Relaxed structures: CSi3

One point defect at a time was put into CSi3: C vacancy; Si-on-C antisite. The perfect cell has 32 atoms. Its lattice was held, and the atoms relaxed.

A neutral C vacancy in CSi3 (P-4m2), 32-atom cell, relaxed in PBEsol (VASP):
{"group": "I-42m", "cell": {"a": 9.646, "c": 10.023}, "sites": [["C", "2b", 0, 0, 0.5], ["C", "4c", 0, 0.5, 0], ["C", "8i", 0.2423, 0.2423, 0.4972], ["Si", "8i", 0.122, 0.122, 0.603], ["Si", "8i", 0.1242, 0.1242, 0.0706], ["Si", "16j", 0.0053, 0.2435, 0.2408], ["Si", "16j", 0.1226, 0.3725, 0.3977]]}
